Crystal record: Mg3Te2Cl2 (I213)

Mg3Te2Cl2 was modelled from Hg3Te2Cl2 (I213) by replacing Hg by Mg.

How was it computed?
We optimised the atoms and lattice with plane-wave r2SCAN in our DFT code, keeping the symmetry. For comparison we relaxed it with PBEsol (our DFT code) and the hybrid PBE0-1/3+SOC (our DFT code).

Computing times, on virtual CPUs of a shared AMD EPYC server
Method | k-points | One run
r2SCAN (our DFT code) | 4×4×4 | 37 s on 1 CPU
PBEsol (our DFT code) | 4×4×4 | 24 s on 1 CPU
mBEEF (VASP) | 4×4×4 | not given
PBE0-1/3+SOC (our DFT code) | 2×2×2 | 2.4 min on 4 CPUs
HSE06 (VASP) | 2×2×2 | not given
One run is the wall time to compute the 14-atom cell from scratch, at fixed geometry with those k-points, plus any analysis of its bands, orbitals and charges, which differs between methods. Semilocal runs correct the energies, forces and stresses of PBE0-1/3+SOC (our DFT code) and HSE06 (VASP) for a coarse k-mesh, and a single run's time leaves them out.

An atom moved by 1.2 Å as the cell relaxed, so its bonds may not be those that it was built with. The PBE0-1/3+SOC k-mesh misses a band edge, which was reached by a step of 0.19 eV along the r2SCAN bands. PBE0-1/3 is a global hybrid on PBE, with a third of exact exchange in place of PBE0's quarter. PBE0-1/3 typically makes a semiconductor's gap 1.1 eV too wide.

What does the calculation predict?
Property | r2SCAN | PBEsol | PBE0-1/3+SOC
Band gap (eV) | 3.14 | 2.55 | 4.50
Formation energy (eV/atom) | −1.418 | −1.231 | n/a
Volume per atom (Å³) | 25.36 | 24.64 | 25.12
Mean static permittivity | 17.1 | 14.8 | n/a
Bulk modulus (GPa) | n/a | 35 | 34

In r2SCAN the gap is nearly direct; the valence edge is mainly Te p; the conduction edge is mainly Mg s and Mg p.

What is known of its stability?
At 0 K, r2SCAN finds no imaginary vibration at the zone centre.

Where are the atoms?
The crystal is cubic (I213). Its primitive cell in extended XYZ format, in Å:
14
Lattice="-4.4605 4.4605 4.4605 4.4605 -4.4605 4.4605 4.4605 4.4605 -4.4605" pbc="T T T"
Cl 2.005 -2.005 2.456
Cl 2.005 2.005 2.005
Cl 2.456 2.005 -2.005
Cl -2.005 2.456 2.005
Te -0.222 0.222 4.682
Te 4.239 4.239 4.239
Te 4.682 -0.222 0.222
Te 0.222 4.682 -0.222
Mg 4.461 2.23 1.74
Mg 4.461 -2.23 2.721
Mg 2.23 1.74 4.461
Mg -2.23 2.721 4.461
Mg 2.721 4.461 -2.23
Mg 1.74 4.461 2.23